Relaxed structures: EuHfS3

Films of EuHfS3 were cut with (001) or (100) faces. Each has the bulk's composition, and bare surfaces. The in-plane lattice was held at the bulk's, and all atoms relaxed.

EuHfS3 (Pnma), spin-polarized, relaxed in PBEsol:
{"group": "Pnma", "cell": {"a": 7.044, "b": 9.509, "c": 6.451}, "sites": [["Eu", "4c", 0.098, 0.25, 0.4635], ["Hf", "4a", 0, 0, 0], ["S", "4c", 0.0242, 0.75, 0.1151], ["S", "8d", 0.1898, 0.5567, 0.6791]]}

EuHfS3 (Pnma), spin-polarized, relaxed in r2SCAN:
{"group": "Pnma", "cell": {"a": 7.09, "b": 9.639, "c": 6.606}, "sites": [["Eu", "4c", 0.09, 0.25, 0.4691], ["Hf", "4a", 0, 0, 0], ["S", "4c", 0.0231, 0.75, 0.1086], ["S", "8d", 0.1933, 0.5543, 0.6859]]}

The (001) surface of EuHfS3 (Pnma), 12.9 Å film, spin-polarized, relaxed in PBEsol:
40
Lattice="7.0442 0 0 0 9.5089 0 0 0 24.9873" pbc="T T F"
S 2.197 0.252 6.49
S 2.197 4.502 6.49
S 7.03 7.132 7.155
Eu 3.77 2.377 7.595
Hf 0.256 4.773 7.8
Eu 2.83 7.132 7.795
Hf 0.256 9.49 7.8
S 6.65 2.377 8.119
S 4.824 5.213 8.744
S 4.824 9.05 8.744
S 1.357 5.282 9.85
S 1.357 8.981 9.85
S 3.362 2.377 10.286
Eu 6.305 7.132 10.497
Hf 3.648 4.771 10.902
Hf 3.648 9.492 10.902
Eu 0.671 2.377 11.03
S 3.738 7.132 11.705
S 5.762 0.542 12.037
S 5.762 4.212 12.037
S 2.24 0.542 12.951
S 2.24 4.212 12.951
S 0.216 7.132 13.282
Eu 4.193 2.377 13.957
Hf 0.126 4.771 14.085
Hf 0.126 9.492 14.085
Eu 2.782 7.132 14.49
S 6.884 2.377 14.701
S 4.879 5.282 15.137
S 4.879 8.981 15.137
S 1.302 5.213 16.243
S 1.302 9.05 16.243
S 3.128 2.377 16.868
Hf 3.778 4.773 17.187
Eu 6.352 7.132 17.192
Hf 3.778 9.49 17.187
Eu 0.248 2.377 17.392
S 3.507 7.132 17.832
S 5.719 0.252 18.497
S 5.719 4.502 18.497

The (001) surface of EuHfS3 (Pnma), 12.9 Å film, spin-polarized, relaxed in r2SCAN:
40
Lattice="7.0896 0 0 0 9.6392 0 0 0 24.9873" pbc="T T F"
S 2.191 0.252 6.323
S 2.191 4.567 6.323
S 7.073 7.229 6.987
Eu 3.777 2.41 7.464
Eu 2.92 7.229 7.6
Hf 0.271 4.853 7.662
Hf 0.271 9.606 7.662
S 6.718 2.41 7.918
S 4.883 5.277 8.717
S 4.883 9.182 8.717
S 1.376 5.32 9.729
S 1.376 9.139 9.729
S 3.364 2.41 10.22
Eu 6.401 7.229 10.527
Eu 0.598 2.41 10.93
Hf 3.675 4.826 10.855
Hf 3.675 9.633 10.855
S 3.73 7.229 11.618
S 5.761 0.531 12.072
S 5.761 4.288 12.072
S 2.216 0.531 12.915
S 2.216 4.288 12.915
S 0.185 7.229 13.37
Eu 4.143 2.41 14.057
Hf 0.13 4.826 14.132
Hf 0.13 9.633 14.132
Eu 2.856 7.229 14.46
S 6.909 2.41 14.767
S 4.921 5.32 15.259
S 4.921 9.139 15.259
S 1.339 5.277 16.27
S 1.339 9.182 16.27
S 3.173 2.41 17.069
Hf 3.816 4.853 17.325
Hf 3.816 9.606 17.325
Eu 6.465 7.229 17.387
Eu 0.232 2.41 17.524
S 3.528 7.229 18
S 5.736 0.252 18.665
S 5.736 4.567 18.665

The (100) surface of EuHfS3 (Pnma), 14.1 Å film, spin-polarized, relaxed in PBEsol:
40
Lattice="9.5089 0 0 0 6.451 0 0 0 26.2397" pbc="T T F"
S 5.008 4.275 6.678
S 9.255 4.275 6.678
S 7.132 0.717 7.285
Eu 2.377 3.462 7.534
S 2.377 6.285 7.661
Hf 4.918 6.275 7.928
Hf 9.345 6.275 7.928
Eu 7.132 3.319 8.426
S 0.455 2.038 9.181
S 4.3 2.038 9.181
S 5.309 5.285 10.075
S 8.955 5.285 10.075
Eu 2.377 0.268 10.584
S 7.132 2.465 11.172
Hf 4.76 3.142 11.354
Hf 9.504 3.142 11.354
S 2.377 3.967 11.44
Eu 7.132 6.237 12.117
S 0.552 1.106 12.686
S 4.203 1.106 12.686
S 5.306 4.331 13.554
S 8.957 4.331 13.554
Eu 2.377 3.011 14.123
S 7.132 0.741 14.8
Hf 0.005 6.367 14.886
Hf 4.749 6.367 14.886
S 2.377 5.691 15.068
Eu 7.132 3.493 15.656
S 0.554 2.06 16.165
S 4.2 2.06 16.165
S 5.209 5.263 17.059
S 9.054 5.263 17.059
Eu 2.377 0.094 17.814
Hf 0.164 3.05 18.311
Hf 4.591 3.05 18.311
S 7.132 3.059 18.578
Eu 7.132 0.236 18.706
S 2.377 3.942 18.955
S 0.254 1.049 19.562
S 4.501 1.049 19.562

The (100) surface of EuHfS3 (Pnma), 14.1 Å film, spin-polarized, relaxed in r2SCAN:
40
Lattice="9.6392 0 0 0 6.6063 0 0 0 26.2397" pbc="T T F"
S 5.074 4.441 6.595
S 9.385 4.441 6.595
S 7.229 0.695 7.312
Eu 2.41 3.541 7.483
S 2.41 6.421 7.651
Hf 4.979 6.401 7.901
Hf 9.48 6.401 7.901
Eu 7.229 3.394 8.329
S 0.451 2.064 9.163
S 4.369 2.064 9.163
S 5.351 5.382 10.045
S 9.107 5.382 10.045
Eu 2.41 0.249 10.622
S 7.229 2.574 11.161
Hf -0.001 3.199 11.327
Hf 4.82 3.199 11.327
S 2.41 4.027 11.421
Eu 7.229 6.428 12.062
S 0.532 1.184 12.71
S 4.287 1.184 12.71
S 5.352 4.487 13.53
S 9.107 4.487 13.53
Eu 2.41 3.125 14.177
S 7.229 0.724 14.819
Hf 0.001 6.502 14.913
Hf 4.819 6.502 14.913
S 2.41 5.877 15.078
Eu 7.229 3.552 15.617
S 0.532 2.079 16.195
S 4.288 2.079 16.195
S 5.27 5.367 17.077
S 9.188 5.367 17.077
Eu 2.41 0.091 17.91
Hf 0.159 3.098 18.339
Hf 4.661 3.098 18.339
S 7.229 3.118 18.588
Eu 7.229 0.238 18.756
S 2.41 3.998 18.927
S 0.254 1.138 19.645
S 4.566 1.138 19.645
